SrTa2S6 (P-31m)

This crystal was derived from SrTa2O6 (P-31m) by replacing O by S.

The geometry is from r2SCAN (our DFT code, 500 eV cutoff) under symmetry constraints. Values from the hybrid HSE06 (VASP), PBEsol (our DFT code) and the machine-learned potential MACE-MPA-0 follow a separate relaxation.

Computing times, on virtual CPUs of a shared Intel Xeon server
Method | k-points | One run
r2SCAN (our DFT code) | 6×6×5 | 92 s on 1 CPU
PBEsol (our DFT code) | 6×6×5 | 49 s on 1 CPU
r2SCAN+D3(BJ) (our DFT code) | 6×6×5 | 51 s on 1 CPU
RS-DDH (VASP) | 3×3×3 | not given
HSE06 (VASP) | 3×3×3 | not given
MACE-MPA-0 | n/a | under 1 s on 1 CPU
One run is the wall time to compute the 9-atom cell from scratch, at fixed geometry with those k-points, plus any analysis of its bands, orbitals and charges, which differs between methods. One run of RS-DDH (VASP) leaves out the run for its permittivity. Semilocal runs correct the energies, forces and stresses of HSE06 (VASP) for a coarse k-mesh, and a single run's time leaves them out.

A machine-learned potential finds that this structure, once disturbed, distorts and gains at least 8 meV per atom. The formation energy's elemental references include the S8 molecule. A static permittivity above about 25 can be sensitive to the pseudopotential for Ta. Programs then differ by 10 to 40%, and two that agree can share an error. The HSE06 k-mesh is coarse, which can put its gap about 0.05 eV off.

Trigonal, P-31m (No. 162), with a = 6.336 Å, c = 6.453 Å
S 6k (0, 0.3790, 0.280)
Sr 1a (0, 0, 0)
Ta 2d (1/3, 2/3, 1/2)

Sr has 6 S at 3.01 Å; Ta has 6 S at 2.44 Å.

Property | r2SCAN | HSE06 | PBEsol | MACE-MPA-0
Band gap (eV) | 1.60 | 2.14 | 1.25 | n/a
Formation energy (eV/atom) | −1.404 | −1.276 | −1.195 | −1.153
Volume per atom (Å³) | 24.93 | 24.92 | 24.19 | 25.16
Mean static permittivity | 52.6 | n/a | 69.3 | n/a
Bulk modulus (GPa) | n/a | n/a | 44 | 44
Harmonic-mean electron mass (m_e) | n/a | 1.002 | n/a | n/a
Harmonic-mean hole mass (m_e) | 0.69 | 0.65 | 0.61 | n/a
Long-wavelength refractive index | 2.81 | n/a | 3.11 | n/a
Shear modulus (GPa) | n/a | n/a | 13 | 15
Debye temperature from elasticity (K) | n/a | n/a | 191 | 206

In r2SCAN the gap is nearly direct; the valence edge is mainly S p; the conduction edge is mainly Ta d.

At 0 K, r2SCAN finds it unstable, with imaginary vibration at the zone centre (down to 63i cm⁻¹).